Crystal record: TaMoN2 (P63/mmc)

This crystal was derived from WMoN2 (P63/mmc; itself made from MoN by substitution) by replacing W by Ta.

Method
We optimised the atoms and lattice with plane-wave PBE in GPAW, keeping the symmetry. For comparison we relaxed it with the machine-learned potential MACE-MPA-0, rSCAN (VASP) and optB88-vdW (VASP).

Computing times, on virtual CPUs of a shared server
Method | k-points | One run
PBE (GPAW) | 15×15×3 | 2.6 min on 2 CPUs
optB88-vdW (VASP) | 15×15×3 | not given
rSCAN (VASP) | 15×15×3 | not given
MACE-MPA-0 | n/a | under 1 s on 1 CPU
One run is the wall time to compute the 8-atom cell from scratch, at fixed geometry with those k-points, plus any analysis of its bands, orbitals and charges, which differs between methods.

The density of states is a broadened average over interpolated bands, and can be 20% or more from the value at the Fermi level itself.

Properties
Formation energy (eV/atom): PBE gives −0.643, MACE-MPA-0 gives −0.686, rSCAN gives −0.816, optB88-vdW gives −0.842
Volume per atom (Å³): PBE gives 10.47, MACE-MPA-0 gives 10.40, rSCAN gives 10.35, optB88-vdW gives 10.52
Bulk modulus (GPa): MACE-MPA-0 gives 423
Density of states at E_F (states/eV per atom): PBE gives 0.34, rSCAN gives 0.32, optB88-vdW gives 0.34

It has no band gap in PBE, and the states at the Fermi level are mainly Mo d and Ta d.

Stability
At 0 K, MACE-MPA-0 finds no imaginary vibration in a supercell of 32 atoms.

Structure
data_TaMoN2
_symmetry_space_group_name_H-M 'P63/mmc'
_symmetry_Int_Tables_number 194
_cell_length_a 2.885
_cell_length_b 2.885
_cell_length_c 11.624
_cell_angle_alpha 90
_cell_angle_beta 90
_cell_angle_gamma 120
loop_
_atom_site_label
_atom_site_fract_x
_atom_site_fract_y
_atom_site_fract_z
N1 0.3333 0.6667 0.1309
Mo1 0 0 0.25
Ta1 0 0 0